Relaxed structures: Ti2CN

Films of Ti2CN with (10-10) faces were cut to different thicknesses. Each has the bulk's composition, and bare surfaces. The in-plane lattice was held at the bulk's, and all atoms relaxed.

The (10-10) surface of Ti2CN (P-3m1), 5.2 Å film, relaxed in PBE (VASP):
8
Lattice="2.9908 0 0 0 5.1417 0 0 0 17.3164" pbc="T T F"
Ti 0 1.245 6.799
C 1.495 2.564 7.296
N 1.495 5.134 7.344
Ti 0 3.83 8.065
Ti 1.495 1.312 9.252
N 0 0.008 9.973
C 0 2.578 10.02
Ti 1.495 3.896 10.518

The (10-10) surface of Ti2CN (P-3m1), 7.8 Å film, relaxed in PBE (VASP):
12
Lattice="2.9908 0 0 0 5.1417 0 0 0 19.9063" pbc="T T F"
Ti 0 1.225 6.776
C 1.495 2.543 7.272
N 1.495 5.103 7.371
Ti 0 3.793 8.11
Ti 1.495 1.278 9.172
N 0 0 9.953
C 0 2.571 9.953
Ti 1.495 3.864 10.734
Ti 0 1.348 11.796
N 1.495 0.039 12.535
C 1.495 2.599 12.635
Ti 0 3.917 13.13

The (10-10) surface of Ti2CN (P-3m1), 10.4 Å film, relaxed in PBE (VASP):
16
Lattice="2.9908 0 0 0 5.1417 0 0 0 22.4962" pbc="T T F"
Ti 0 1.191 6.77
C 1.495 2.513 7.26
N 1.495 5.07 7.377
Ti 0 3.757 8.11
Ti 1.495 1.252 9.144
C 0 2.568 9.941
N 0 5.121 9.971
Ti 1.495 3.829 10.782
Ti 0 1.313 11.714
N 1.495 0.021 12.525
C 1.495 2.574 12.555
Ti 0 3.89 13.352
Ti 1.495 1.384 14.387
N 0 0.072 15.119
C 0 2.629 15.236
Ti 1.495 3.95 15.726
